Relaxed structures: MoOBr2

Hydrostatic pressure was applied to MoOBr2. The atoms and the lattice relaxed at each pressure.

MoOBr2 (C2/m), at 2 GPa, relaxed in r2SCAN+rVV10 (VASP):
{"group": "C2/m", "cell": {"a": 13.29, "b": 3.756, "c": 6.772, "beta": 105.56}, "sites": [["Br", "4i", 0.135, 0, 0.5693], ["Br", "4i", 0.163, 0, 0.0895], ["Mo", "4i", 0.0009, 0, 0.793], ["O", "4i", 0.0012, 0.5, 0.788]]}

MoOBr2 (C2/m), at 2 GPa, relaxed in rev-vdW-DF2 (VASP):
{"group": "C2/m", "cell": {"a": 13.231, "b": 3.77, "c": 6.786, "beta": 105.63}, "sites": [["Br", "4i", 0.136, 0, 0.5696], ["Br", "4i", 0.1641, 0, 0.0902], ["Mo", "4i", 0.001, 0, 0.7923], ["O", "4i", 0.0013, 0.5, 0.7876]]}

MoOBr2 (C2/m), at 4 GPa, relaxed in r2SCAN+rVV10 (VASP):
{"group": "C2/m", "cell": {"a": 12.945, "b": 3.746, "c": 6.732, "beta": 105.68}, "sites": [["Br", "4i", 0.1385, 0, 0.5695], ["Br", "4i", 0.1665, 0, 0.0915], ["Mo", "4i", 0.0013, 0, 0.7925], ["O", "4i", 0.0017, 0.5, 0.7875]]}

MoOBr2 (C2/m), at 4 GPa, relaxed in rev-vdW-DF2 (VASP):
{"group": "C2/m", "cell": {"a": 12.875, "b": 3.76, "c": 6.743, "beta": 105.74}, "sites": [["Br", "4i", 0.1397, 0, 0.5698], ["Br", "4i", 0.1678, 0, 0.0922], ["Mo", "4i", 0.0014, 0, 0.7918], ["O", "4i", 0.0018, 0.5, 0.7871]]}

MoOBr2 (C2/m), at 6 GPa, relaxed in r2SCAN+rVV10 (VASP):
{"group": "C2/m", "cell": {"a": 12.688, "b": 3.738, "c": 6.695, "beta": 105.75}, "sites": [["Br", "4i", 0.1411, 0, 0.5696], ["Br", "4i", 0.1692, 0, 0.093], ["Mo", "4i", 0.0016, 0, 0.7921], ["O", "4i", 0.0021, 0.5, 0.787]]}

MoOBr2 (C2/m), at 6 GPa, relaxed in rev-vdW-DF2 (VASP):
{"group": "C2/m", "cell": {"a": 12.611, "b": 3.751, "c": 6.705, "beta": 105.84}, "sites": [["Br", "4i", 0.1424, 0, 0.5699], ["Br", "4i", 0.1706, 0, 0.0939], ["Mo", "4i", 0.0017, 0, 0.7914], ["O", "4i", 0.0022, 0.5, 0.7866]]}
